Relaxed structures: Ba2MnSe4

In Ba2MnSe4, every Mn atom was replaced by Hf or Pb. Each began in the structure of Ba2MnSe4, and the atoms and the lattice relaxed within its symmetry.

Ba2MnSe4 (Fmmm), spin-polarized, not the ground state, relaxed in r2SCAN (VASP):
{"group": "Fmmm", "cell": {"a": 7.015, "b": 7.019, "c": 16.21}, "sites": [["Ba", "8i", 0, 0, 0.359], ["Mn", "4a", 0, 0, 0], ["Se", "8e", 0.25, 0.25, 0], ["Se", "8i", 0, 0, 0.1586]]}

Ba2MnSe4 (Fmmm), spin-polarized, not the ground state, relaxed in PBEsol (VASP):
{"group": "Fmmm", "cell": {"a": 6.836, "b": 6.838, "c": 16.028}, "sites": [["Ba", "8i", 0, 0, 0.3576], ["Mn", "4a", 0, 0, 0], ["Se", "8e", 0.25, 0.25, 0], ["Se", "8i", 0, 0, 0.1587]]}

Ba2HfSe4 (I4/mmm), relaxed in r2SCAN (VASP):
{"group": "I4/mmm", "cell": {"a": 5.153, "c": 16.417}, "sites": [["Ba", "4e", 0, 0, 0.3584], ["Hf", "2a", 0, 0, 0], ["Se", "4c", 0, 0.5, 0], ["Se", "4e", 0, 0, 0.1636]]}

Ba2HfSe4 (I4/mmm), relaxed in PBEsol (VASP):
{"group": "I4/mmm", "cell": {"a": 5.106, "c": 16.165}, "sites": [["Ba", "4e", 0, 0, 0.3592], ["Hf", "2a", 0, 0, 0], ["Se", "4c", 0, 0.5, 0], ["Se", "4e", 0, 0, 0.1648]]}

Ba2PbSe4 (I4/mmm), unstable to distortion according to a learned potential, relaxed in PBEsol (VASP):
{"group": "I4/mmm", "cell": {"a": 5.354, "c": 16.137}, "sites": [["Ba", "4e", 0, 0, 0.3645], ["Pb", "2a", 0, 0, 0], ["Se", "4c", 0, 0.5, 0], ["Se", "4e", 0, 0, 0.172]]}
